Relaxed structures: InAl5P6

A uniaxial stress strained InAl5P6 along [010]. Positive strain is tensile. Indices refer to the conventional cell of the ordered crystal (Cm). On the hexagonal axes of the simpler crystal in which Al and In aren't told apart, [010] is of the type <11-20>. The atoms and the rest of the lattice relaxed, so that the only stress is the imposed one.

InAl5P6 (Cm), relaxed in PBE (VASP):
{"group": "Cm", "cell": {"a": 20.463, "b": 3.935, "c": 6.463, "beta": 90.04}, "sites": [["Al", "2a", 0.1129, 0, 0.9995], ["Al", "2a", 0.2253, 0, 0.4999], ["Al", "2a", 0.278, 0.5, 0.0018], ["Al", "2a", 0.3862, 0.5, 0.5009], ["Al", "2a", 0.4424, 0, 0.9999], ["In", "2a", 0.0549, 0.5, 0.497], ["P", "2a", 0.0549, 0.5, 0.1019], ["P", "2a", 0.1185, 0, 0.634], ["P", "2a", 0.2232, 0, 0.128], ["P", "2a", 0.2776, 0.5, 0.6285], ["P", "2a", 0.3886, 0.5, 0.1285], ["P", "2a", 0.4375, 0, 0.6301]]}

InAl5P6 (Cm), -1% uniaxial strain along [010], relaxed in PBE (VASP):
12
Lattice="3.8982 -0.0001 0 0 6.4723 0.0002 -1.9491 -0.0067 10.2637" pbc="T T T"
P 1.949 0.661 1.117
In 1.947 3.212 1.127
Al 0 6.465 2.317
P -0.001 4.105 2.443
P 0.001 0.828 4.572
Al 0 3.231 4.625
Al 1.95 0.006 5.705
P 1.949 4.066 5.71
Al 1.95 3.235 7.929
P 1.95 0.829 7.965
P 0 4.075 8.993
Al 0 6.464 9.08

InAl5P6 (Cm), -2% uniaxial strain along [010], relaxed in PBE (VASP):
12
Lattice="3.8589 -0.0001 0 0 6.4825 0.0003 -1.9294 -0.0064 10.2972" pbc="T T T"
P 1.93 0.664 1.11
In 1.928 3.213 1.131
Al 0 6.472 2.324
P -0.001 4.114 2.463
P 0.001 0.832 4.576
Al 0 3.234 4.641
Al 1.93 0.004 5.722
P 1.93 4.076 5.74
P 1.93 0.832 7.98
Al 1.93 3.238 7.956
P 0 4.084 9.035
Al 0 6.473 9.108

InAl5P6 (Cm), -3% uniaxial strain along [010], relaxed in PBE (VASP):
12
Lattice="3.8195 0 0 0 6.4925 0.0005 -1.9096 -0.0062 10.3304" pbc="T T T"
P 1.91 0.667 1.102
In 1.909 3.214 1.135
Al 0 6.479 2.331
P -0.001 4.124 2.482
P 0 0.836 4.579
Al 0 3.236 4.657
Al 1.91 0.002 5.739
P 1.91 4.085 5.77
P 1.91 0.836 7.994
Al 1.91 3.241 7.983
P 0 4.093 9.076
Al 0 6.481 9.136

InAl5P6 (Cm), -3% uniaxial strain along [010], other dimensions held, relaxed in PBE (VASP):
12
Lattice="3.8195 -0.0002 -0.0002 -0.0002 6.4598 0 -1.91 -0.0068 10.232" pbc="T T T"
P 1.91 0.662 1.098
In 1.909 3.197 1.122
Al 0 6.448 2.309
P -0.001 4.103 2.452
P 0 0.832 4.542
Al 0 3.219 4.614
Al 1.91 0.001 5.685
P 1.91 4.065 5.708
P 1.91 0.832 7.925
Al 1.91 3.223 7.906
P 0 4.072 8.981
Al 0 6.448 9.048
